Relaxed structures: CTe2

In CTe2 at 0.5 GPa, every Te atom was replaced by S or Se. Each began in the structure of CTe2, and the atoms and the lattice relaxed at 0.5 GPa within its symmetry.

CS2 (Cmce), at 0.5 GPa, relaxed in LDA (VASP):
{"group": "Cmce", "cell": {"a": 5.694, "b": 5.191, "c": 8.507}, "sites": [["C", "4a", 0, 0, 0], ["S", "8f", 0, 0.2088, 0.8698]]}

CSe2 (Cmce), at 0.5 GPa, relaxed in LDA (VASP):
{"group": "Cmce", "cell": {"a": 5.96, "b": 5.436, "c": 8.736}, "sites": [["C", "4a", 0, 0, 0], ["Se", "8f", 0, 0.2251, 0.865]]}
